Relaxed structures: ScFe2

The amount of Mn in ScFe2 was varied, by putting it in place of one Fe atom (site 1 of 2) in cells of 36 and 12 atoms. In each cell the atoms and the lattice relaxed.

Mn substituting for Fe (site 1 of 2) in ScFe2 (P63/mmc), 12.5% Mn, spin-polarized, relaxed in PBEsol (VASP):
{"group": "P-3m1", "cell": {"a": 4.829, "c": 7.876}, "sites": [["Fe", "1b", 0, 0, 0.5], ["Fe", "6i", 0.1685, 0.337, 0.7505], ["Mn", "1a", 0, 0, 0], ["Sc", "2d", "1/3", "2/3", 0.0634], ["Sc", "2d", "1/3", "2/3", 0.4378]]}
